Relaxed structures: Ag9InSnSb

In Ag9InSnSb, every Ag atom was replaced by Cu or Au. Each began in the structure of Ag9InSnSb, and the atoms and the lattice relaxed within its symmetry.

Cu9InSnSb (P4mm), held on the lattice of Ag9InSnSb, relaxed in PBE (VASP):
{"group": "P4mm", "cell": {"a": 4.237, "c": 12.976}, "sites": [["Cu", "1b", 0.5, 0.5, 0.4479], ["Cu", "1b", 0.5, 0.5, 0.6859], ["Cu", "1b", 0.5, 0.5, 0.9486], ["Cu", "2c", 0, 0.5, 0.0745], ["Cu", "2c", 0, 0.5, 0.5487], ["Cu", "2c", 0, 0.5, 0.8187], ["In", "1a", 0, 0, 0.3986], ["Sb", "1a", 0, 0, 0.6788], ["Sn", "1a", 0, 0, 0.9563]]}
